Relaxed structures: Zn5S4Se

In Zn5S4Se, every Zn atom was replaced by Mg or Hg. Each began in the structure of Zn5S4Se, and the atoms and the lattice relaxed within its symmetry.

Zn5S4Se (I-4m2), relaxed in PBEsol+D3(BJ) (SIESTA):
{"group": "I-4m2", "cell": {"a": 3.82, "c": 26.983}, "sites": [["S", "4f", 0, 0.5, 0.0488], ["S", "4f", 0, 0.5, 0.6464], ["Se", "2c", 0, 0.5, 0.25], ["Zn", "2b", 0, 0, 0.5], ["Zn", "4e", 0, 0, 0.0976], ["Zn", "4e", 0, 0, 0.3048]]}

Mg5S4Se (I-4m2), relaxed in r2SCAN (VASP):
{"group": "I-4m2", "cell": {"a": 4.041, "c": 28.493}, "sites": [["Mg", "2b", 0, 0, 0.5], ["Mg", "4e", 0, 0, 0.0976], ["Mg", "4e", 0, 0, 0.3043], ["S", "4f", 0, 0.5, 0.0488], ["S", "4f", 0, 0.5, 0.6465], ["Se", "2c", 0, 0.5, 0.25]]}

Mg5S4Se (I-4m2), relaxed in LAK (VASP):
{"group": "I-4m2", "cell": {"a": 4.047, "c": 28.542}, "sites": [["Mg", "2b", 0, 0, 0.5], ["Mg", "4e", 0, 0, 0.0975], ["Mg", "4e", 0, 0, 0.3045], ["S", "4f", 0, 0.5, 0.0488], ["S", "4f", 0, 0.5, 0.6464], ["Se", "2c", 0, 0.5, 0.25]]}

Mg5S4Se (I-4m2), relaxed in PBEsol+D3(BJ) (SIESTA):
{"group": "I-4m2", "cell": {"a": 4.031, "c": 28.392}, "sites": [["Mg", "2b", 0, 0, 0.5], ["Mg", "4e", 0, 0, 0.0977], ["Mg", "4e", 0, 0, 0.3044], ["S", "4f", 0, 0.5, 0.0488], ["S", "4f", 0, 0.5, 0.6466], ["Se", "2c", 0, 0.5, 0.25]]}

Hg5S4Se (I-4m2), relaxed in r2SCAN (VASP):
{"group": "I-4m2", "cell": {"a": 4.24, "c": 29.869}, "sites": [["Hg", "2b", 0, 0, 0.5], ["Hg", "4e", 0, 0, 0.0978], ["Hg", "4e", 0, 0, 0.3041], ["S", "4f", 0, 0.5, 0.0489], ["S", "4f", 0, 0.5, 0.6469], ["Se", "2c", 0, 0.5, 0.25]]}

Hg5S4Se (I-4m2), relaxed in LAK (VASP):
{"group": "I-4m2", "cell": {"a": 4.317, "c": 30.442}, "sites": [["Hg", "2b", 0, 0, 0.5], ["Hg", "4e", 0, 0, 0.0978], ["Hg", "4e", 0, 0, 0.3039], ["S", "4f", 0, 0.5, 0.0489], ["S", "4f", 0, 0.5, 0.6468], ["Se", "2c", 0, 0.5, 0.25]]}

Hg5S4Se (I-4m2), relaxed in PBEsol+D3(BJ) (SIESTA):
{"group": "I-4m2", "cell": {"a": 4.167, "c": 29.405}, "sites": [["Hg", "2b", 0, 0, 0.5], ["Hg", "4e", 0, 0, 0.0977], ["Hg", "4e", 0, 0, 0.3046], ["S", "4f", 0, 0.5, 0.0489], ["S", "4f", 0, 0.5, 0.6466], ["Se", "2c", 0, 0.5, 0.25]]}
